Relaxed structures: Cd2ZnSeTe2

In Cd2ZnSeTe2, one Zn atom in 5 was replaced by Mg, V or Cu. All runs used one cell of 30 atoms, in which the atoms and the lattice relaxed.

Cd2ZnSeTe2 (Imm2), relaxed in PBEsol (Quantum ESPRESSO):
{"group": "Imm2", "cell": {"a": 4.37, "b": 4.402, "c": 18.721}, "sites": [["Cd", "2a", 0, 0, 0.0041], ["Cd", "2a", 0, 0, 0.3205], ["Se", "2b", 0, 0.5, 0.2411], ["Te", "2b", 0, 0.5, 0.5969], ["Te", "2b", 0, 0.5, 0.9131], ["Zn", "2a", 0, 0, 0.6743]]}

Mg substituting for Zn in Cd2ZnSeTe2 (Imm2), 1 in 5, relaxed in PBEsol (Quantum ESPRESSO):
30
Lattice="-8.7974 4.423 0 -4.3983 -8.8451 0 6.5978 2.2111 9.3534" pbc="T T T"
Cd -8.803 -4.393 0.063
Cd -4.381 -4.426 0.075
Cd -8.797 0 0.065
Cd -4.416 0.004 0.075
Cd 0.006 -0.029 0.063
Te -2.188 -4.452 1.804
Te -10.996 -4.422 1.798
Te -6.596 -4.341 1.768
Te -2.201 -0.081 1.768
Te -6.609 0.03 1.804
Zn -6.58 -2.173 3.249
Zn -2.217 -2.249 3.249
Zn -2.132 -6.649 3.259
Zn -6.665 2.226 3.259
Mg -2.199 2.211 3.335
Se -8.76 -2.208 4.512
Se -4.399 -2.211 4.508
Se -0.037 -2.215 4.512
Se -4.525 2.216 4.551
Se 0.126 2.207 4.551
Cd -4.362 -4.413 6.007
Cd 0 -4.423 5.997
Cd -4.435 -0.01 6.007
Cd 0.017 -0.016 6.011
Cd -4.415 4.439 6.011
Te -2.181 -4.41 7.741
Te 2.182 -4.436 7.741
Te -2.212 0.015 7.697
Te 2.199 0 7.74
Te -2.187 4.408 7.697

V substituting for Zn in Cd2ZnSeTe2 (Imm2), 1 in 5, spin-polarized, relaxed in PBEsol (Quantum ESPRESSO):
30
Lattice="-8.8311 4.4045 0 -4.4109 -8.7998 0 6.621 2.1976 9.2943" pbc="T T T"
Cd -8.829 0.004 0.046
Cd -8.81 -4.408 0.078
Cd -4.426 -4.42 0.108
Cd -4.402 0.023 0.108
Cd -0.017 0.011 0.078
Te -6.626 -4.493 1.847
Te -11.035 -4.396 1.771
Te -2.191 -4.38 1.779
Te -6.636 -0.017 1.779
Te -2.201 0.096 1.847
Zn -2.097 -6.594 3.214
Zn -6.61 -2.227 3.221
Zn -2.218 -2.17 3.221
Zn -6.731 2.197 3.214
V -2.208 2.201 3.504
Se -4.414 -2.199 4.447
Se -4.525 2.198 4.438
Se 0.108 2.205 4.438
Se -8.787 -2.206 4.478
Se -0.04 -2.191 4.478
Cd -4.401 -4.385 5.947
Cd 0.002 -4.401 5.949
Cd -4.426 -0.012 5.947
Cd 0.028 0.012 5.964
Cd -4.444 4.391 5.964
Te -2.204 -0.008 7.645
Te -2.213 4.411 7.645
Te -2.202 -4.407 7.659
Te 2.206 -4.394 7.659
Te 2.207 -0.001 7.706

Cu substituting for Zn in Cd2ZnSeTe2 (Imm2), 1 in 5, spin-polarized, relaxed in PBEsol (Quantum ESPRESSO):
30
Lattice="-8.7101 4.3919 0 -4.354 -8.7817 0 6.5321 2.1949 9.3256" pbc="T T T"
Cd -8.672 -4.379 0.099
Cd -4.395 -4.387 0.101
Cd -8.71 0.001 0.058
Cd -4.314 -0.003 0.101
Cd -0.038 -0.011 0.099
Te -10.887 -4.39 1.797
Te -2.178 -4.396 1.797
Te -6.531 0.006 1.797
Te -6.534 -4.458 1.866
Te -2.175 0.068 1.866
Zn -6.531 -2.213 3.216
Zn -2.178 -2.177 3.216
Zn -2.188 -6.59 3.272
Zn -6.522 2.2 3.272
Cu -2.178 2.196 3.319
Se -8.707 -2.197 4.496
Se -4.355 -2.195 4.489
Se -0.003 -2.194 4.496
Se -4.33 2.193 4.456
Se -0.026 2.199 4.456
Cd -4.345 -4.409 5.951
Cd 0 -4.391 5.982
Cd -4.364 0.019 5.951
Cd 0.008 0.027 5.951
Cd -4.363 4.364 5.951
Te -2.18 -4.389 7.715
Te 2.181 -4.393 7.715
Te -2.176 -0.006 7.688
Te 2.177 0 7.708
Te -2.179 4.397 7.688
